Computed properties of BaSrI2Br2 (Pmn21)

BaSrI2Br2 was derived from BaClBr (Pnma) by replacing Cl by I, then replacing 50% of the Ba by Sr in an ordered pattern.

Method
Structure relaxed by r2SCAN in our DFT code. Also run on that structure: the hybrid HSE06 (our DFT code). Relaxed separately: PBEsol (our DFT code).

Computing times, on virtual CPUs of a shared AMD EPYC server
Method | k-points | One run
r2SCAN (our DFT code) | 3×5×3 | 89 s on 1 CPU
PBEsol (our DFT code) | 3×5×3 | 47 s on 1 CPU
r2SCAN+D3(BJ) (our DFT code) | 3×5×3 | 34 s on 2 CPUs
mTASK (VASP) | 3×5×3 | not given
HSE06 (our DFT code) | 2×3×2 | 46 s on 2 CPUs
r2SCANh (our DFT code) | 2×3×2 | 62 s on 2 CPUs
One run is the wall time to compute the 12-atom cell from scratch, at fixed geometry with those k-points, plus any analysis of its bands, orbitals and charges, which differs between methods.

Spin-orbit coupling is left out of the properties listed below, though the crystal holds I. The formation energy's elemental references include the Br2 molecule and the I2 molecule.

Structure
The crystal is orthorhombic (Pmn21). Its primitive cell in fractional coordinates:
a, b, c = 8.648, 4.994, 9.989 Å; α, β, γ = 90°, 90°, 90°
I 0.0345 0.25 0.1689
I 0.9793 0.75 0.8319
I 0.4655 0.75 0.6689
I 0.5207 0.25 0.3319
Br 0.6355 0.25 0.9325
Br 0.3494 0.75 0.0642
Br 0.8645 0.75 0.4325
Br 0.1506 0.25 0.5642
Ba 0.7718 0.25 0.6258
Ba 0.7282 0.75 0.1258
Sr 0.2271 0.75 0.3766
Sr 0.2729 0.25 0.8766

Properties
Property | r2SCAN | HSE06 | PBEsol
Band gap (eV) | 4.03 | 4.54 | 3.34
Formation energy (eV/atom) | −2.413 | n/a | −2.190
Volume per atom (Å³) | 35.95 | n/a | 33.95
Mean static permittivity | 10.5 | n/a | 10.6
Bulk modulus (GPa) | n/a | n/a | 30
Harmonic-mean electron mass (m_e) | 0.519 | n/a | 0.499

In r2SCAN the gap is direct; the valence edge is mainly I p and Br p; the conduction edge is mainly Ba d and Sr d. mTASK in the program VASP disagrees on the band gap, giving 5.86 eV.

Stability
At 0 K, r2SCAN finds no imaginary vibration at the zone centre. Its r2SCAN energy of mixing from BaIBr and SrIBr in the Pnma structure is +6 meV/atom.